YSbTe4 (P-6m2)

This crystal was modelled from BiNbTe4 (P-6m2; itself made from WTe2 by substitution) by replacing Nb by Sb, then replacing Bi by Y.

PBE+D3(BJ): plane-wave DFT (GPAW), gave the structure

Computing times, on virtual CPUs of a shared server
Method | k-points | One run
PBE+D3(BJ) (GPAW) | 11×11×3 | 2.1 min on 2 CPUs
One run is the wall time to compute the 6-atom cell from scratch, at fixed geometry with those k-points, plus any analysis of its bands, orbitals and charges, which differs between methods.

A machine-learned potential finds that this structure, once disturbed, distorts and gains at least 40 meV per atom. The density of states is a broadened average over interpolated bands, and can be 20% or more from the value at the Fermi level itself.

data_YSbTe4
_symmetry_space_group_name_H-M 'P-6m2'
_symmetry_Int_Tables_number 187
_cell_length_a 4.226
_cell_length_b 4.226
_cell_length_c 12.312
_cell_angle_alpha 90
_cell_angle_beta 90
_cell_angle_gamma 120
loop_
_atom_site_label
_atom_site_fract_x
_atom_site_fract_y
_atom_site_fract_z
Sb1 0.6667 0.3333 0
Te1 0.6667 0.3333 0.3559
Te2 0 0 0.1537
Y1 0 0 0.5

Formation energy (eV/atom): PBE+D3(BJ) gives −0.420
Volume per atom (Å³): PBE+D3(BJ) gives 31.74
Density of states at E_F (states/eV per atom): PBE+D3(BJ) gives 0.60

It has no band gap in PBE+D3(BJ), and the states at the Fermi level are mainly Te p.